Relaxed structures: In3GaAl2As6

In In3GaAl2As6, one Al atom in 4 (site 2 of 2) was replaced by Zn or Ge. All runs used one cell of 24 atoms, in which the atoms and the lattice relaxed.

In3GaAl2As6 (Pm), relaxed in r2SCAN:
{"group": "Pm", "cell": {"a": 7.221, "b": 4.159, "c": 10.177, "beta": 90.03}, "sites": [["Al", "1b", 0.505, 0.5, 0.2438], ["Al", "1b", 0.8282, 0.5, 0.5908], ["As", "1a", 0.349, 0, 0.3167], ["As", "1a", 0.679, 0, 0.6744], ["As", "1a", 0.985, 0, 0.0005], ["As", "1b", 0.1543, 0.5, 0.6581], ["As", "1b", 0.5163, 0.5, 0.0003], ["As", "1b", 0.813, 0.5, 0.349], ["Ga", "1a", 0.6678, 0, 0.9168], ["In", "1a", 0.3403, 0, 0.5758], ["In", "1a", 0.9933, 0, 0.2575], ["In", "1b", 0.1689, 0.5, 0.9163]]}

In3GaAl2As6 (Pm), relaxed in PBEsol:
{"group": "Pm", "cell": {"a": 7.199, "b": 4.152, "c": 10.151, "beta": 90.0}, "sites": [["Al", "1b", 0.5045, 0.5, 0.7564], ["Al", "1b", 0.8285, 0.5, 0.4089], ["As", "1a", 0.3483, 0, 0.6832], ["As", "1a", 0.6791, 0, 0.3256], ["As", "1a", 0.9851, 0, 0.9994], ["As", "1b", 0.1555, 0.5, 0.3417], ["As", "1b", 0.5161, 0.5, 0.0001], ["As", "1b", 0.8131, 0.5, 0.6511], ["Ga", "1a", 0.6673, 0, 0.0832], ["In", "1a", 0.3408, 0, 0.4243], ["In", "1a", 0.9929, 0, 0.7424], ["In", "1b", 0.1688, 0.5, 0.0836]]}

In3GaAl2As6 (Pm), relaxed in r2SCAN+D3(BJ)-ATM:
{"group": "Pm", "cell": {"a": 7.194, "b": 4.143, "c": 10.138, "beta": 90.03}, "sites": [["Al", "1a", 0.5049, 0, 0.2437], ["Al", "1a", 0.8281, 0, 0.591], ["As", "1a", 0.1545, 0, 0.6581], ["As", "1a", 0.5165, 0, 0.0002], ["As", "1a", 0.8127, 0, 0.3492], ["As", "1b", 0.3489, 0.5, 0.3165], ["As", "1b", 0.6792, 0.5, 0.6745], ["As", "1b", 0.985, 0.5, 0.0006], ["Ga", "1b", 0.6676, 0.5, 0.9168], ["In", "1a", 0.1691, 0, 0.9163], ["In", "1b", 0.3406, 0.5, 0.5757], ["In", "1b", 0.9931, 0.5, 0.2577]]}

Zn substituting for Al (site 2 of 2) in In3GaAl2As6 (Pm), 1 in 4, relaxed in r2SCAN:
24
Lattice="-7.1965 -4.1447 -0.0065 7.1965 -4.1447 0.0065 0.0092 4.1447 10.2226" pbc="T T T"
As 3.473 -6.217 0.019
As -7.079 -4.145 0.023
As 0.117 -4.144 0.029
As 3.475 -2.072 0.013
Zn -3.623 -2.072 2.456
Al 3.588 -2.072 2.509
In 0.034 -4.173 2.653
In 0.034 0.028 2.653
As 4.671 -4.154 3.247
As -2.526 -4.135 3.241
As -5.823 -2.072 3.576
As 1.342 -2.072 3.562
In -2.442 -4.156 5.852
In -2.442 0.011 5.852
Al -5.957 -2.072 6.016
Al 1.244 -2.072 6.028
As -1.111 -2.072 6.732
As -1.102 2.072 6.755
As 2.317 -4.148 6.894
As 2.317 0.003 6.894
In -1.21 -2.072 9.358
Ga -4.779 0.015 9.35
Ga 2.417 -0.015 9.357
In -1.227 2.072 9.369

Zn substituting for Al (site 2 of 2) in In3GaAl2As6 (Pm), 1 in 4, relaxed in PBEsol:
24
Lattice="-7.1707 -4.1341 -0.0067 7.1707 -4.1341 0.0067 0.0094 4.1341 10.1951" pbc="T T T"
As 3.462 -6.201 0.027
As -7.054 -4.136 0.026
As 0.117 -4.132 0.033
As 3.462 -2.067 0.013
Zn -3.607 -2.067 2.448
Al 3.58 -2.067 2.503
In 0.034 -4.165 2.65
In 0.034 0.031 2.65
As 4.652 -4.154 3.235
As -2.518 -4.114 3.228
As 1.334 -2.067 3.549
As -5.79 -2.067 3.557
In -2.437 -4.146 5.833
In -2.437 0.012 5.833
Al -5.936 -2.067 5.996
Al 1.238 -2.067 6.012
As -1.115 -2.067 6.716
As -1.105 2.067 6.736
As 2.309 -4.137 6.876
As 2.309 0.003 6.876
In -1.204 -2.067 9.335
Ga -4.757 0.016 9.326
Ga 2.414 -0.016 9.332
In -1.221 2.067 9.343

Zn substituting for Al (site 2 of 2) in In3GaAl2As6 (Pm), 1 in 4, relaxed in r2SCAN+D3(BJ)-ATM:
24
Lattice="-7.1685 -4.1281 -0.0065 7.1685 -4.1281 0.0065 0.0093 4.1281 10.1845" pbc="T T T"
As 3.458 -6.192 0.019
As -7.051 -4.129 0.023
As 0.118 -4.127 0.03
As 3.46 -2.064 0.013
Zn -3.608 -2.064 2.445
Al 3.575 -2.064 2.498
In 0.035 -4.156 2.644
In 0.035 0.028 2.644
As -2.516 -4.118 3.226
As 4.652 -4.139 3.233
As 1.338 -2.064 3.55
As -5.796 -2.064 3.563
In -2.435 -4.139 5.829
In -2.435 0.011 5.829
Al -5.933 -2.064 5.995
Al 1.239 -2.064 6.007
As -1.107 -2.064 6.706
As -1.098 2.064 6.729
As 2.307 -4.131 6.869
As 2.307 0.003 6.869
In -1.206 -2.064 9.323
Ga -4.759 0.015 9.316
Ga 2.409 -0.015 9.322
In -1.223 2.064 9.335

Ge substituting for Al (site 2 of 2) in In3GaAl2As6 (Pm), 1 in 4, relaxed in r2SCAN:
24
Lattice="-7.2354 -4.1949 -0.004 7.2354 -4.1949 0.004 0.0057 4.1949 10.1966" pbc="T T T"
As -7.14 -4.185 -0.003
As 0.095 -4.205 0.001
Ge -3.588 -2.097 2.506
Al 3.549 -2.097 2.477
In 0.057 -4.205 2.617
In 0.057 0.01 2.617
As -2.511 -4.276 3.247
As 4.725 -4.113 3.251
As -5.88 -2.097 3.554
As 1.325 -2.097 3.551
In -2.453 -4.21 5.886
In -2.453 0.016 5.886
Al -5.968 -2.097 6.027
Al 1.239 -2.097 6.02
As -1.125 -2.097 6.699
As -1.095 2.097 6.713
As 2.325 -4.187 6.874
As 2.325 -0.008 6.874
In -1.229 -2.097 9.335
Ga -4.839 -0.006 9.347
In -1.201 2.097 9.348
Ga 2.396 0.006 9.351
As 3.503 -2.097 10.174
As 3.491 2.097 10.193

Ge substituting for Al (site 2 of 2) in In3GaAl2As6 (Pm), 1 in 4, relaxed in PBEsol:
24
Lattice="-7.2389 -4.1764 -0.0007 7.2389 -4.1764 0.0007 0.001 4.1764 10.1634" pbc="T T T"
Ge -3.657 -2.088 2.48
Al 3.566 -2.088 2.46
In 0.056 -4.158 2.599
In 0.056 -0.019 2.599
As -2.512 -4.203 3.233
As 4.727 -4.15 3.234
As -5.925 -2.088 3.547
As 1.353 -2.088 3.549
In -2.467 -4.174 5.872
In -2.467 -0.002 5.872
Al -5.979 -2.088 6.025
Al 1.244 -2.088 6.015
As -1.12 -2.088 6.687
As -1.114 2.088 6.671
As 2.325 -4.171 6.858
As 2.325 -0.005 6.858
In -1.224 -2.088 9.313
Ga -4.836 -0.012 9.333
Ga 2.403 0.012 9.334
In -1.201 2.088 9.306
As 3.513 -2.088 10.136
As -7.136 0.005 10.158
As 0.103 -0.005 10.158
As 3.507 2.088 10.152

Ge substituting for Al (site 2 of 2) in In3GaAl2As6 (Pm), 1 in 4, relaxed in r2SCAN+D3(BJ)-ATM:
24
Lattice="-7.2036 -4.1807 -0.0027 7.2036 -4.1807 0.0027 0.0038 4.1807 10.1513" pbc="T T T"
As -7.11 -4.169 -0.001
As 0.093 -4.192 0.002
Ge -3.56 -2.09 2.497
Al 3.528 -2.09 2.462
In 0.057 -4.195 2.608
In 0.057 0.014 2.608
As -2.501 -4.269 3.23
As 4.703 -4.093 3.233
As -5.844 -2.09 3.539
As 1.315 -2.09 3.536
In -2.445 -4.198 5.859
In -2.445 0.018 5.859
Al -5.938 -2.09 6.003
Al 1.232 -2.09 5.995
As -1.125 -2.09 6.666
As -1.089 2.09 6.683
As 2.313 -4.171 6.844
As 2.313 -0.009 6.844
In -1.23 -2.09 9.292
Ga -4.82 -0.005 9.308
Ga 2.384 0.005 9.311
In -1.199 2.09 9.309
As 3.484 -2.09 10.13
As 3.47 2.09 10.145
